Relaxed structures: YCuPbS3

In YCuPbS3, one Pb atom in 8 was replaced by Sn, Sb or Bi. All runs used one cell of 48 atoms, in which the atoms and the lattice relaxed.

YCuPbS3 (Pnma), relaxed in HSE06:
{"group": "Pnma", "cell": {"a": 10.274, "b": 3.928, "c": 12.975}, "sites": [["Cu", "4c", 0.2306, 0.75, 0.2233], ["Pb", "4c", 0.2167, 0.25, 0.9994], ["S", "4c", 0.0434, 0.75, 0.1194], ["S", "4c", 0.0962, 0.25, 0.6091], ["S", "4c", 0.2327, 0.25, 0.3283], ["Y", "4c", 0.0223, 0.75, 0.7397]]}

YCuPbS3 (Pnma), relaxed in PBEsol:
{"group": "Pnma", "cell": {"a": 10.142, "b": 3.866, "c": 12.824}, "sites": [["Cu", "4c", 0.2328, 0.25, 0.2216], ["Pb", "4c", 0.2196, 0.75, 0.0013], ["S", "4c", 0.0464, 0.25, 0.1174], ["S", "4c", 0.0939, 0.75, 0.6067], ["S", "4c", 0.2343, 0.75, 0.3263], ["Y", "4c", 0.02, 0.25, 0.7406]]}

YCuPbS3 (Pnma), relaxed in r2SCAN:
{"group": "Pnma", "cell": {"a": 10.287, "b": 3.92, "c": 12.969}, "sites": [["Cu", "4c", 0.2328, 0.25, 0.2214], ["Pb", "4c", 0.2188, 0.75, 0.9996], ["S", "4c", 0.0468, 0.25, 0.119], ["S", "4c", 0.0948, 0.75, 0.6082], ["S", "4c", 0.2346, 0.75, 0.3257], ["Y", "4c", 0.0199, 0.25, 0.7399]]}

Sn substituting for Pb in YCuPbS3 (Pnma), 1 in 8, relaxed in HSE06:
48
Lattice="0 -7.8579 0 10.2698 0 0.0277 0.0349 3.9289 12.9641" pbc="T T T"
Pb 2.258 -6.876 0.022
Pb 2.18 -2.947 0.014
S 6.121 -6.876 1.442
S 6.121 -2.947 1.413
S 9.824 -6.876 1.577
S 9.825 -2.947 1.584
S 2.741 -4.911 2.246
S 2.741 -0.983 2.246
Cu 7.899 -6.876 2.927
Cu 7.887 -2.947 2.917
Y 5.366 -4.889 3.119
Y 5.366 -1.004 3.119
Y 0.212 -4.918 3.381
Y 0.212 -0.976 3.381
Cu 2.762 -2.947 3.618
Cu 2.738 0.982 3.568
S 7.865 -4.912 4.28
S 7.865 -0.982 4.28
S 4.672 -2.947 4.949
S 4.696 0.982 4.961
S 0.956 -2.947 5.085
S 1.002 0.982 5.079
Sn 7.016 0.982 6.408
Pb 2.866 -4.887 6.504
Pb 7.621 -2.947 6.54
Pb 2.866 -1.006 6.504
S 9.369 -4.873 7.935
S 9.369 -1.02 7.935
S 5.634 -4.937 8.021
S 5.634 -0.956 8.021
S 2.449 -2.947 8.723
S 2.438 0.982 8.721
Cu 7.554 -4.914 9.365
Cu 7.554 -0.979 9.365
Y 10.075 0.982 9.586
Y 10.099 -2.947 9.651
Y 4.962 -2.947 9.855
Y 4.954 0.982 9.877
Cu 2.419 -0.976 10.086
Cu 2.419 2.94 10.086
S 7.574 0.982 10.743
S 7.567 -2.947 10.753
S 0.498 -0.962 11.436
S 0.498 2.926 11.436
S 4.203 -0.997 11.554
S 4.203 2.962 11.554
Pb 8.081 -0.986 12.967
Pb 8.081 2.95 12.967

Sn substituting for Pb in YCuPbS3 (Pnma), 1 in 8, relaxed in PBEsol:
48
Lattice="0 -7.7258 0 10.137 0 -0.0002 -0.0003 3.8629 12.803" pbc="T T T"
Pb 7.915 -4.83 0.014
Pb 7.915 -0.964 0.014
S 6.024 -6.76 1.367
S 6.029 -2.897 1.365
S 9.668 -6.76 1.508
S 9.664 -2.897 1.512
S 2.694 -4.829 2.229
S 2.694 -0.966 2.229
Cu 7.778 -6.76 2.844
Cu 7.776 -2.897 2.855
Y 5.277 -4.824 3.081
Y 5.277 -0.97 3.081
Y 0.2 -4.83 3.331
Y 0.2 -0.964 3.331
Cu 2.709 -2.897 3.574
Cu 2.712 0.966 3.565
S 7.758 -4.841 4.199
S 7.758 -0.953 4.199
S 4.6 -2.897 4.903
S 4.621 0.966 4.911
S 0.946 -2.897 5.047
S 0.965 0.966 5.043
Pb 2.837 -4.825 6.387
Pb 7.348 -2.897 6.418
Pb 2.837 -0.969 6.387
Sn 7.151 0.966 6.399
S 9.177 -4.835 7.754
S 9.177 -0.96 7.754
S 5.551 -4.849 7.887
S 5.551 -0.945 7.887
S 2.383 -2.897 8.62
S 2.379 0.966 8.625
Cu 7.43 -4.834 9.231
Cu 7.43 -0.96 9.231
Y 9.932 -2.897 9.463
Y 9.929 0.966 9.463
Y 4.873 -2.897 9.711
Y 4.867 0.966 9.729
Cu 2.364 -0.966 9.967
Cu 2.364 2.898 9.967
S 7.446 -2.897 10.572
S 7.447 0.966 10.582
S 0.471 -0.965 11.296
S 0.471 2.897 11.296
S 4.124 -0.974 11.436
S 4.124 2.906 11.436
Pb 2.225 -2.897 12.783
Pb 2.212 0.966 12.785

Sn substituting for Pb in YCuPbS3 (Pnma), 1 in 8, relaxed in r2SCAN:
48
Lattice="0 -7.8415 0 10.2816 0 0.0358 0.0453 3.9208 12.9648" pbc="T T T"
Pb 2.288 -6.861 0.021
Pb 2.201 -2.941 0.015
S 6.113 -6.861 1.438
S 6.11 -2.941 1.404
S 9.799 -6.861 1.576
S 9.806 -2.941 1.581
S 2.726 -4.901 2.281
S 2.726 -0.98 2.281
Cu 7.887 -6.861 2.911
Cu 7.875 -2.941 2.891
Y 5.348 -4.877 3.127
Y 5.348 -1.004 3.127
Y 0.183 -4.908 3.372
Y 0.183 -0.973 3.372
Cu 2.743 -2.941 3.645
Cu 2.716 0.98 3.593
S 7.855 -4.897 4.248
S 7.855 -0.984 4.248
S 4.638 -2.941 4.962
S 4.663 0.98 4.973
S 0.936 -2.941 5.094
S 0.985 0.98 5.089
Sn 6.982 0.98 6.418
Pb 2.827 -4.876 6.503
Pb 7.702 -2.941 6.545
Pb 2.827 -1.005 6.503
S 9.419 -4.863 7.94
S 9.419 -1.018 7.94
S 5.691 -4.929 8.022
S 5.691 -0.952 8.022
S 2.485 -2.941 8.757
S 2.478 0.98 8.757
Cu 7.6 -4.901 9.345
Cu 7.6 -0.98 9.345
Y 10.127 0.98 9.6
Y 10.151 -2.941 9.671
Y 5.007 -2.941 9.855
Y 4.998 0.98 9.884
Cu 2.458 -0.974 10.113
Cu 2.458 2.935 10.113
S 7.607 -2.941 10.728
S 7.616 0.98 10.718
S 0.549 -0.959 11.446
S 0.549 2.919 11.446
S 4.237 -0.998 11.569
S 4.237 2.958 11.569
Pb 8.074 -0.984 12.977
Pb 8.074 2.944 12.977

Sb substituting for Pb in YCuPbS3 (Pnma), 1 in 8, spin-polarized, relaxed in HSE06 (doubtful: the cells may differ in a second way, such as a distortion that only some of them made, so their differences needn't come from the stated change):
48
Lattice="0 -7.8542 0 10.2761 0 0.4025 0.5107 3.9271 13.1065" pbc="T T T"
Pb 2.14 -2.945 0.139
Pb 7.942 -4.912 0.322
Pb 7.942 -0.978 0.322
S 6.094 -6.872 1.738
S 6.098 -2.945 1.725
S 9.774 -6.872 1.876
S 9.773 -2.945 1.906
S 2.701 -4.914 2.32
S 2.701 -0.977 2.32
Cu 7.85 -6.872 3.252
Cu 7.822 -2.945 3.267
Y 5.264 -4.9 3.452
Y 5.264 -0.99 3.452
Cu 2.711 -2.945 3.642
Y 10.395 -4.947 3.695
Y 10.395 -0.944 3.695
Cu 2.658 0.982 3.691
S 7.807 -4.91 4.611
S 7.807 -0.981 4.611
S 0.788 -2.945 5.057
S 0.805 0.982 5.073
S 4.432 -2.945 5.159
S 4.454 0.982 5.154
Pb 2.546 -4.928 6.653
Pb 2.546 -0.963 6.653
Sb 7.257 0.982 6.789
Pb 8.581 -2.945 6.853
S 6.344 -4.989 8.325
S 6.344 -0.902 8.325
S 10.118 -4.856 8.468
S 10.118 -1.034 8.468
S 3.037 -2.945 8.909
S 3.019 0.982 8.915
Cu 8.155 -4.917 9.763
Cu 8.155 -0.974 9.763
Y 0.41 0.982 9.786
Y 0.447 -2.945 9.858
Y 5.543 -2.945 10.066
Y 5.526 0.982 10.166
Cu 2.974 -0.987 10.283
Cu 2.974 2.95 10.283
S 8.104 -2.945 11.136
S 8.116 0.982 11.158
S 1.046 -0.956 11.642
S 1.046 2.919 11.642
S 4.75 -1.03 11.767
S 4.75 2.993 11.767
Pb 2.851 -2.945 13.191

Sb substituting for Pb in YCuPbS3 (Pnma), 1 in 8, spin-polarized, relaxed in PBEsol (doubtful: the cells may differ in a second way, such as a distortion that only some of them made, so their differences needn't come from the stated change):
48
Lattice="0 -7.7213 0 10.1345 0 0.3754 0.4758 3.8607 12.9397" pbc="T T T"
Pb 7.842 -4.828 0.311
Pb 7.842 -0.963 0.311
S 5.991 -6.756 1.67
S 5.99 -2.895 1.664
S 9.614 -6.756 1.814
S 9.605 -2.895 1.845
S 2.661 -4.83 2.314
S 2.661 -0.961 2.314
Cu 7.724 -6.756 3.17
Cu 7.709 -2.895 3.176
Y 5.172 -4.818 3.39
Y 5.172 -0.973 3.39
Y 10.246 -4.85 3.631
Cu 2.654 -2.895 3.631
Y 10.246 -0.941 3.631
Cu 2.615 0.965 3.668
S 7.674 -4.831 4.526
S 7.674 -0.96 4.526
S 0.781 -2.895 5.024
S 0.786 0.965 5.039
S 4.369 -2.895 5.127
S 4.406 0.965 5.131
Pb 2.515 -4.835 6.546
Pb 2.515 -0.956 6.546
Sb 7.181 0.965 6.607
Pb 8.354 -2.895 6.807
S 6.244 -4.865 8.172
S 6.244 -0.926 8.172
S 9.924 -4.796 8.309
S 9.924 -0.995 8.309
S 2.978 -2.895 8.814
S 2.972 0.965 8.814
Cu 8.012 -4.827 9.617
Cu 8.012 -0.964 9.617
Y 0.412 -2.895 9.716
Y 0.386 0.965 9.662
Y 5.45 -2.895 9.932
Y 5.443 0.965 9.989
Cu 2.919 -0.967 10.165
Cu 2.919 2.897 10.165
S 7.969 -2.895 10.973
S 7.979 0.965 10.976
S 1.028 -0.943 11.517
S 1.028 2.874 11.517
S 4.665 -0.991 11.649
S 4.665 2.922 11.649
Pb 2.759 -2.895 13.001
Pb 2.717 0.965 13.018

Sb substituting for Pb in YCuPbS3 (Pnma), 1 in 8, spin-polarized, relaxed in r2SCAN (doubtful: the cells may differ in a second way, such as a distortion that only some of them made, so their differences needn't come from the stated change):
48
Lattice="0 -7.8342 0 10.2868 0 0.369 0.469 3.9171 13.0953" pbc="T T T"
Pb 2.188 -2.938 0.122
Pb 7.922 -4.899 0.299
Pb 7.922 -0.976 0.299
S 6.071 -6.855 1.704
S 6.077 -2.938 1.693
S 9.742 -6.855 1.835
S 9.743 -2.938 1.863
S 2.687 -4.898 2.343
S 2.687 -0.978 2.343
Cu 7.833 -6.855 3.192
Cu 7.813 -2.938 3.204
Y 5.246 -4.888 3.434
Y 5.246 -0.988 3.434
Y 10.385 -4.931 3.654
Cu 2.697 -2.938 3.663
Y 10.385 -0.945 3.654
Cu 2.638 0.979 3.697
S 7.792 -4.898 4.547
S 7.792 -0.978 4.547
S 0.787 -2.938 5.054
S 0.799 0.979 5.072
S 4.425 0.979 5.148
S 4.419 -2.938 5.162
Pb 2.542 -4.913 6.641
Pb 2.542 -0.963 6.641
Sb 7.261 0.979 6.741
Pb 8.554 -2.938 6.83
S 6.337 -4.964 8.286
S 6.337 -0.912 8.286
S 10.078 -4.85 8.428
S 10.078 -1.026 8.428
S 3.014 -2.938 8.926
S 3.003 0.979 8.93
Cu 8.132 -4.897 9.717
Cu 8.132 -0.978 9.717
Y 0.387 0.979 9.782
Y 0.421 -2.938 9.852
Y 5.528 -2.938 10.038
Y 5.512 0.979 10.128
Cu 2.96 -0.984 10.292
Cu 2.96 2.942 10.292
S 8.087 -2.938 11.079
S 8.1 0.979 11.093
S 1.048 -0.955 11.637
S 1.048 2.914 11.637
S 4.734 -1.021 11.759
S 4.734 2.979 11.759
Pb 2.846 -2.938 13.168

Bi substituting for Pb in YCuPbS3 (Pnma), 1 in 8, spin-polarized, relaxed in HSE06:
48
Lattice="0 -7.8637 0 10.2593 0 0.0263 0.0332 3.9319 13.0253" pbc="T T T"
Pb 2.214 -6.881 0.029
Pb 8.011 -4.896 0.049
Pb 8.011 -1.002 0.049
Pb 2.26 -2.949 0.05
S 6.111 -6.881 1.434
S 6.084 -2.949 1.418
S 9.836 -2.949 1.535
S 9.815 -6.881 1.58
S 2.742 -4.914 2.23
S 2.742 -0.983 2.23
Cu 7.884 -6.881 2.937
Cu 7.89 -2.949 2.886
Y 5.367 -4.929 3.141
Y 5.367 -0.968 3.141
Y 0.209 -4.912 3.373
Y 0.209 -0.986 3.373
Cu 2.748 -2.949 3.574
Cu 2.765 0.983 3.614
S 7.87 -4.897 4.248
S 7.87 -1.001 4.248
S 4.672 -2.949 4.96
S 4.656 0.983 4.957
S 0.989 -2.949 5.072
S 0.966 0.983 5.075
Pb 7.264 -2.949 6.301
Pb 2.885 -4.945 6.484
Pb 2.885 -0.953 6.484
Bi 7.535 0.983 7.137
S 9.354 -4.938 7.943
S 9.354 -0.96 7.943
S 5.593 -4.899 8.058
S 5.593 -0.998 8.058
S 2.413 -2.949 8.746
S 2.426 0.983 8.755
Cu 7.537 -4.89 9.444
Cu 7.537 -1.007 9.444
Y 10.076 -2.949 9.684
Y 10.092 0.983 9.725
Y 4.925 -2.949 9.91
Y 4.945 0.983 9.902
Cu 2.402 -0.99 10.111
Cu 2.402 2.956 10.111
S 7.551 -2.949 10.787
S 7.562 0.983 10.845
S 0.485 -1.004 11.467
S 0.485 2.969 11.467
S 4.183 -0.981 11.59
S 4.183 2.947 11.59

Bi substituting for Pb in YCuPbS3 (Pnma), 1 in 8, spin-polarized, relaxed in PBEsol (doubtful):
48
Lattice="0 -7.7308 0 10.1253 0 0.0072 0.0091 3.8654 12.8348" pbc="T T T"
Pb 7.878 -4.821 0.046
Pb 7.878 -0.978 0.046
S 6.001 -6.764 1.376
S 5.995 -2.899 1.373
S 9.65 -6.764 1.505
S 9.665 -2.899 1.485
S 2.691 -4.838 2.226
S 2.691 -0.96 2.226
Cu 7.769 -2.899 2.841
Cu 7.762 -6.764 2.851
Y 5.27 -4.839 3.107
Y 5.27 -0.959 3.107
Y 0.187 -4.831 3.315
Y 0.187 -0.967 3.315
Cu 2.695 -2.899 3.55
Cu 2.712 0.966 3.593
S 7.753 -4.84 4.196
S 7.753 -0.958 4.196
S 4.578 -2.899 4.913
S 4.598 0.966 4.929
S 0.944 -2.899 5.033
S 0.929 0.966 5.037
Pb 7.272 -2.899 6.29
Pb 2.813 -4.845 6.363
Pb 2.813 -0.953 6.363
Bi 7.333 0.966 6.924
S 9.214 -4.818 7.753
S 9.214 -0.98 7.753
S 5.527 -4.797 7.895
S 5.527 -1.002 7.895
S 2.389 -2.899 8.638
S 2.391 0.966 8.637
Cu 7.44 -4.839 9.256
Cu 7.44 -0.96 9.256
Y 9.952 -2.899 9.523
Y 9.943 0.966 9.517
Y 4.887 0.966 9.728
Y 4.863 -2.899 9.767
Cu 2.371 -0.966 9.98
Cu 2.371 2.898 9.98
S 7.454 -2.899 10.585
S 7.457 0.966 10.632
S 0.483 -0.969 11.316
S 0.483 2.901 11.316
S 4.129 -0.957 11.454
S 4.129 2.89 11.454
Pb 2.235 -2.899 12.83
Pb 2.237 0.966 12.835

Bi substituting for Pb in YCuPbS3 (Pnma), 1 in 8, spin-polarized, relaxed in r2SCAN:
48
Lattice="0 -7.8466 0 10.2738 0 0.0223 0.0282 3.9233 13.0112" pbc="T T T"
Pb 2.245 -6.866 0.026
Pb 7.998 -4.888 0.046
Pb 2.27 -2.942 0.045
Pb 7.998 -0.997 0.046
S 6.101 -6.866 1.42
S 6.078 -2.942 1.405
S 9.812 -2.942 1.528
S 9.793 -6.866 1.568
S 2.725 -4.904 2.261
S 2.725 -0.981 2.261
Cu 7.874 -6.866 2.903
Cu 7.878 -2.942 2.861
Y 5.347 -4.917 3.14
Y 5.347 -0.968 3.14
Y 0.183 -4.902 3.367
Y 0.183 -0.983 3.367
Cu 2.731 -2.942 3.597
Cu 2.747 0.981 3.634
S 7.86 -4.89 4.216
S 7.86 -0.995 4.216
S 4.646 -2.942 4.962
S 4.631 0.981 4.959
S 0.974 -2.942 5.078
S 0.952 0.981 5.081
Pb 7.288 -2.942 6.31
Pb 2.86 -4.929 6.476
Pb 2.86 -0.956 6.476
Bi 7.556 0.981 7.096
S 9.387 -4.91 7.916
S 9.387 -0.975 7.916
S 5.627 -4.884 8.042
S 5.627 -1.001 8.042
S 2.439 -2.942 8.769
S 2.447 0.981 8.775
Cu 7.568 -4.888 9.39
Cu 7.568 -0.997 9.39
Y 10.116 -2.942 9.674
Y 10.124 0.981 9.701
Y 4.954 -2.942 9.902
Y 4.972 0.981 9.89
Cu 2.424 -0.986 10.124
Cu 2.424 2.948 10.124
S 7.58 -2.942 10.734
S 7.587 0.981 10.799
S 0.519 -0.995 11.462
S 0.519 2.957 11.462
S 4.2 -0.978 11.591
S 4.2 2.939 11.591
